Relaxed structures: Pb5SnTe6

In Pb5SnTe6, one Pb atom in 15 (site 1 of 3) was replaced by In or Bi. All runs used one cell of 36 atoms, in which the atoms and the lattice relaxed.

Pb5SnTe6 (P-3m1), relaxed in r2SCAN (VASP):
{"group": "P-3m1", "cell": {"a": 4.602, "c": 22.565}, "sites": [["Pb", "1a", 0, 0, 0], ["Pb", "2d", "1/3", "2/3", 0.168], ["Pb", "2d", "1/3", "2/3", 0.6639], ["Sn", "1b", 0, 0, 0.5], ["Te", "2c", 0, 0, 0.2521], ["Te", "2d", "1/3", "2/3", 0.4207], ["Te", "2d", "1/3", "2/3", 0.916]]}

In substituting for Pb (site 1 of 3) in Pb5SnTe6 (P-3m1), 1 in 15, relaxed in r2SCAN (VASP):
{"group": "P31m", "cell": {"a": 7.95, "c": 22.503}, "sites": [["In", "1a", 0, 0, 0.6627], ["Pb", "1a", 0, 0, 0.168], ["Pb", "2b", "1/3", "2/3", 0.1679], ["Pb", "2b", "1/3", "2/3", 0.6641], ["Pb", "3c", 0, 0.3319, 0.999], ["Pb", "3c", 0, 0.6628, 0.8298], ["Pb", "3c", 0, 0.6687, 0.3371], ["Sn", "3c", 0, 0.3376, 0.5022], ["Te", "1a", 0, 0, 0.4214], ["Te", "1a", 0, 0, 0.9145], ["Te", "2b", "1/3", "2/3", 0.422], ["Te", "2b", "1/3", "2/3", 0.9154], ["Te", "3c", 0, 0.3268, 0.7463], ["Te", "3c", 0, 0.3331, 0.2527], ["Te", "3c", 0, 0.6664, 0.0839], ["Te", "3c", 0, 0.6696, 0.5806]]}

In substituting for Pb (site 1 of 3) in Pb5SnTe6 (P-3m1), 1 in 15, relaxed in PBEsol (GPAW):
{"group": "P31m", "cell": {"a": 7.822, "c": 22.145}, "sites": [["In", "1a", 0, 0, 0.6629], ["Pb", "1a", 0, 0, 0.1679], ["Pb", "2b", "1/3", "2/3", 0.1679], ["Pb", "2b", "1/3", "2/3", 0.6639], ["Pb", "3c", 0, 0.3318, 0.9988], ["Pb", "3c", 0, 0.6626, 0.8297], ["Pb", "3c", 0, 0.6683, 0.3372], ["Sn", "3c", 0, 0.3371, 0.5022], ["Te", "1a", 0, 0, 0.4219], ["Te", "1a", 0, 0, 0.9143], ["Te", "2b", "1/3", "2/3", 0.422], ["Te", "2b", "1/3", "2/3", 0.9155], ["Te", "3c", 0, 0.3264, 0.7462], ["Te", "3c", 0, 0.3334, 0.2527], ["Te", "3c", 0, 0.6663, 0.0838], ["Te", "3c", 0, 0.6705, 0.5808]]}

Bi substituting for Pb (site 1 of 3) in Pb5SnTe6 (P-3m1), 1 in 15, relaxed in r2SCAN (VASP):
{"group": "P31m", "cell": {"a": 7.962, "c": 22.578}, "sites": [["Bi", "1a", 0, 0, 0.3379], ["Pb", "1a", 0, 0, 0.8322], ["Pb", "2b", "1/3", "2/3", 0.3362], ["Pb", "2b", "1/3", "2/3", 0.8323], ["Pb", "3c", 0, 0.3334, 0.0002], ["Pb", "3c", 0, 0.6662, 0.1681], ["Pb", "3c", 0, 0.6664, 0.6644], ["Sn", "3c", 0, 0.3332, 0.5006], ["Te", "1a", 0, 0, 0.085], ["Te", "1a", 0, 0, 0.5777], ["Te", "2b", "1/3", "2/3", 0.0846], ["Te", "2b", "1/3", "2/3", 0.5776], ["Te", "3c", 0, 0.327, 0.2538], ["Te", "3c", 0, 0.333, 0.747], ["Te", "3c", 0, 0.6667, 0.9159], ["Te", "3c", 0, 0.6727, 0.4186]]}

Bi substituting for Pb (site 1 of 3) in Pb5SnTe6 (P-3m1), 1 in 15, relaxed in PBEsol (GPAW):
{"group": "P31m", "cell": {"a": 7.831, "c": 22.246}, "sites": [["Bi", "1a", 0, 0, 0.6629], ["Pb", "1a", 0, 0, 0.1681], ["Pb", "2b", "1/3", "2/3", 0.168], ["Pb", "2b", "1/3", "2/3", 0.6637], ["Pb", "3c", 0, 0.3338, 0.0002], ["Pb", "3c", 0, 0.6662, 0.8323], ["Pb", "3c", 0, 0.6663, 0.3359], ["Sn", "3c", 0, 0.3334, 0.4995], ["Te", "1a", 0, 0, 0.4217], ["Te", "1a", 0, 0, 0.9149], ["Te", "2b", "1/3", "2/3", 0.422], ["Te", "2b", "1/3", "2/3", 0.9153], ["Te", "3c", 0, 0.3275, 0.7462], ["Te", "3c", 0, 0.3329, 0.2527], ["Te", "3c", 0, 0.6669, 0.0839], ["Te", "3c", 0, 0.6712, 0.5807]]}
